Relaxed structures: Cs2KVBr6

In Cs2KVBr6, the spins of the V atoms were started parallel, alternating in sign from one plane of V to the next, or absent. Indices refer to the conventional cell of the ordered crystal (Fm-3m). The atoms, the lattice and the sizes of the moments relaxed in each state.

Cs2KVBr6 (Fm-3m), spins ferromagnetic, relaxed in r2SCAN (VASP):
{"group": "Fm-3m", "cell": {"a": 11.306}, "sites": [["Br", "24e", 0, 0, 0.2748], ["Cs", "8c", 0.25, 0.25, 0.25], ["K", "4a", 0, 0, 0], ["V", "4b", 0, 0, 0.5]]}

Cs2KVBr6 (Fm-3m), spins ferromagnetic, relaxed in PBEsol (VASP):
{"group": "Fm-3m", "cell": {"a": 11.161}, "sites": [["Br", "24e", 0, 0, 0.275], ["Cs", "8c", 0.25, 0.25, 0.25], ["K", "4a", 0, 0, 0], ["V", "4b", 0, 0, 0.5]]}

Cs2KVBr6 (Fm-3m), spins ferromagnetic, relaxed in WC (GPAW):
{"group": "Fm-3m", "cell": {"a": 11.187}, "sites": [["Br", "24e", 0, 0, 0.2749], ["Cs", "8c", 0.25, 0.25, 0.25], ["K", "4a", 0, 0, 0], ["V", "4b", 0, 0, 0.5]]}

Cs2KVBr6 (started in Fm-3m), spins alternating (001) planes, relaxed in r2SCAN (VASP):
{"group": "I4/mmm", "cell": {"a": 7.998, "c": 11.317}, "sites": [["Br", "4e", 0, 0, 0.275], ["Br", "8h", 0.2251, 0.2251, 0.5], ["Cs", "4d", 0, 0.5, 0.25], ["K", "2a", 0, 0, 0], ["V", "2b", 0, 0, 0.5]]}

Cs2KVBr6 (started in Fm-3m), spins alternating (001) planes, relaxed in PBEsol (VASP):
{"group": "I4/mmm", "cell": {"a": 7.892, "c": 11.179}, "sites": [["Br", "4e", 0, 0, 0.2751], ["Br", "8h", 0.225, 0.225, 0.5], ["Cs", "4d", 0, 0.5, 0.25], ["K", "2a", 0, 0, 0], ["V", "2b", 0, 0, 0.5]]}

Cs2KVBr6 (started in Fm-3m), spins alternating (111) planes, relaxed in r2SCAN (VASP):
{"group": "R-3m", "cell": {"a": 7.988, "c": 39.27}, "sites": [["Br", "18h", 0.0328, 0.5164, 0.1292], ["Br", "18h", 0.0328, 0.5164, 0.6292], ["Cs", "6c", 0, 0, 0.125], ["Cs", "6c", 0, 0, 0.375], ["K", "6c", 0, 0, 0.25], ["V", "3a", 0, 0, 0], ["V", "3b", 0, 0, 0.5]]}

Cs2KVBr6 (started in Fm-3m), spins alternating (111) planes, relaxed in PBEsol (VASP):
{"group": "R-3m", "cell": {"a": 7.882, "c": 19.399}, "sites": [["Br", "18h", 0.0328, 0.5164, 0.2414], ["Cs", "6c", 0, 0, 0.2497], ["K", "3a", 0, 0, 0], ["V", "3b", 0, 0, 0.5]]}

Cs2KVBr6 (Fm-3m), no spin, relaxed in r2SCAN (VASP):
{"group": "Fm-3m", "cell": {"a": 11.271}, "sites": [["Br", "24e", 0, 0, 0.2756], ["Cs", "8c", 0.25, 0.25, 0.25], ["K", "4a", 0, 0, 0], ["V", "4b", 0, 0, 0.5]]}

Cs2KVBr6 (Fm-3m), no spin, relaxed in PBEsol (VASP):
{"group": "Fm-3m", "cell": {"a": 11.126}, "sites": [["Br", "24e", 0, 0, 0.2756], ["Cs", "8c", 0.25, 0.25, 0.25], ["K", "4a", 0, 0, 0], ["V", "4b", 0, 0, 0.5]]}

Cs2KVBr6 (Fm-3m), no spin, relaxed in WC (GPAW):
{"group": "Fm-3m", "cell": {"a": 11.151}, "sites": [["Br", "24e", 0, 0, 0.2754], ["Cs", "8c", 0.25, 0.25, 0.25], ["K", "4a", 0, 0, 0], ["V", "4b", 0, 0, 0.5]]}
